Crystal record: Cd3SSeTe (Cm)

This crystal was modelled from Zn3SSeTe (Cm; itself made from ZnSe by substitution) by replacing Zn by Cd.

We optimised the atoms and lattice with plane-wave PBE in VASP, keeping the symmetry. We then ran the hybrid HSE06 (VASP) and r2SCAN (GPAW) on the result. For comparison we relaxed it with the machine-learned potential PET-OMat-S.

Computing times, on virtual CPUs of a shared server
Method | k-points | One run
PBE (VASP) | 6×5×6 | not given
r2SCAN (GPAW) | 6×5×6 | 8.4 min on 6 CPUs
HSE06 (VASP) | 4×3×4 | not given
PET-OMat-S | n/a | under 1 s on 1 CPU
One run is the wall time to compute the 6-atom cell from scratch, at fixed geometry with those k-points, plus any analysis of its bands, orbitals and charges, which differs between methods.

Spin-orbit coupling is left out of the properties listed below, though the crystal holds Te. The formation energy's elemental references include the S8 molecule.

data_Cd3SSeTe
_symmetry_space_group_name_H-M 'Cm'
_symmetry_Int_Tables_number 8
_cell_length_a 14.658
_cell_length_b 4.421
_cell_length_c 6.231
_cell_angle_alpha 90
_cell_angle_beta 115.14
_cell_angle_gamma 90
loop_
_atom_site_label
_atom_site_fract_x
_atom_site_fract_y
_atom_site_fract_z
S1 0.1687 0 0.4217
Cd1 0.0055 0 0.0346
Cd2 0.6739 0 0.6502
Cd3 0.3206 0 0.3164
Se1 0.8306 0 0.08
Te1 0.5007 0 0.7472

Property | Method and value
Band gap (eV) | PBE gives 0.42, HSE06 gives 1.28, r2SCAN gives 0.86
Formation energy (eV/atom) | PBE gives −0.555, PET-OMat-S gives −0.562
Volume per atom (Å³) | PBE gives 30.47, PET-OMat-S gives 30.56
Bulk modulus (GPa) | PET-OMat-S gives 43
Harmonic-mean electron mass (m_e) | PBE gives 0.063

In PBE the gap is direct.

At 0 K, PET-OMat-S finds no imaginary vibration in a supercell of 24 atoms.